Relaxed structures: SrMgAgZn

One point defect at a time was put into SrMgAgZn: Ag-on-Mg antisite; Mg-on-Ag antisite. The perfect cell has 32 atoms. Its lattice was held, and the atoms relaxed.

A neutral Ag-on-Mg antisite in SrMgAgZn (R3m), 32-atom cell, relaxed in r2SCAN (VASP):
{"group": "R3m", "cell": {"a": 9.377, "c": 32.713}, "sites": [["Ag", "3a", 0, 0, 0.2542], ["Ag", "3a", 0, 0, 0.4036], ["Ag", "3a", 0, 0, 0.901], ["Ag", "9b", 0.0003, 0.5001, 0.4029], ["Ag", "9b", 0.1677, 0.3354, 0.2359], ["Mg", "3a", 0, 0, 0.7488], ["Mg", "9b", 0.0001, 0.5001, 0.7485], ["Mg", "9b", 0.1674, 0.3348, 0.5819], ["Sr", "3a", 0, 0, 0.5003], ["Sr", "3a", 0, 0, 0.999], ["Sr", "9b", 0.0036, 0.5018, 0.9997], ["Sr", "9b", 0.1696, 0.3393, 0.8335], ["Zn", "3a", 0, 0, 0.0971], ["Zn", "3a", 0, 0, 0.5986], ["Zn", "9b", 0.1667, 0.3333, 0.4314], ["Zn", "9b", 0.1705, 0.341, 0.9314]]}

A neutral Ag-on-Mg antisite in SrMgAgZn (R3m), 32-atom cell, relaxed in PBEsol (VASP):
{"group": "R3m", "cell": {"a": 9.33, "c": 31.951}, "sites": [["Ag", "3a", 0, 0, 0.0971], ["Ag", "3a", 0, 0, 0.2468], ["Ag", "3a", 0, 0, 0.6001], ["Ag", "9b", 0.0017, 0.5009, 0.5979], ["Ag", "9b", 0.1668, 0.3337, 0.4312], ["Mg", "3a", 0, 0, 0.7508], ["Mg", "9b", 0.0018, 0.5009, 0.2515], ["Mg", "9b", 0.1667, 0.3334, 0.0852], ["Sr", "3a", 0, 0, 0.5014], ["Sr", "3a", 0, 0, 0.9994], ["Sr", "9b", 0.0078, 0.5039, 0.9996], ["Sr", "9b", 0.1684, 0.3368, 0.8333], ["Zn", "3a", 0, 0, 0.4027], ["Zn", "3a", 0, 0, 0.9006], ["Zn", "9b", 0.0092, 0.5046, 0.9012], ["Zn", "9b", 0.1667, 0.3334, 0.7344]]}

A neutral Mg-on-Ag antisite in SrMgAgZn (R3m), 32-atom cell, relaxed in r2SCAN (VASP):
{"group": "R3m", "cell": {"a": 9.377, "c": 32.713}, "sites": [["Ag", "3a", 0, 0, 0.4038], ["Ag", "9b", 0.0015, 0.5008, 0.4022], ["Ag", "9b", 0.0021, 0.501, 0.9033], ["Mg", "3a", 0, 0, 0.2511], ["Mg", "3a", 0, 0, 0.7534], ["Mg", "3a", 0, 0, 0.8959], ["Mg", "9b", 0.008, 0.504, 0.251], ["Mg", "9b", 0.1668, 0.3335, 0.0812], ["Sr", "3a", 0, 0, 0.5009], ["Sr", "3a", 0, 0, 0.9996], ["Sr", "9b", 0.1672, 0.3343, 0.3339], ["Sr", "9b", 0.1745, 0.3491, 0.8318], ["Zn", "3a", 0, 0, 0.0968], ["Zn", "3a", 0, 0, 0.5998], ["Zn", "9b", 0.0009, 0.5004, 0.0983], ["Zn", "9b", 0.0026, 0.5013, 0.5971]]}

A neutral Mg-on-Ag antisite in SrMgAgZn (R3m), 32-atom cell, relaxed in PBEsol (VASP):
{"group": "R3m", "cell": {"a": 9.33, "c": 31.951}, "sites": [["Ag", "3a", 0, 0, 0.5971], ["Ag", "9b", 0.1677, 0.3355, 0.4306], ["Ag", "9b", 0.1678, 0.3356, 0.9319], ["Mg", "3a", 0, 0, 0.1082], ["Mg", "3a", 0, 0, 0.2442], ["Mg", "3a", 0, 0, 0.7474], ["Mg", "9b", 0.0003, 0.5001, 0.2529], ["Mg", "9b", 0.1701, 0.3403, 0.0825], ["Sr", "3a", 0, 0, 0.0016], ["Sr", "3a", 0, 0, 0.4991], ["Sr", "9b", 0.0027, 0.5014, 0.9989], ["Sr", "9b", 0.0217, 0.5108, 0.5014], ["Zn", "3a", 0, 0, 0.3996], ["Zn", "3a", 0, 0, 0.9036], ["Zn", "9b", 0.1673, 0.3345, 0.2335], ["Zn", "9b", 0.1677, 0.3353, 0.7352]]}
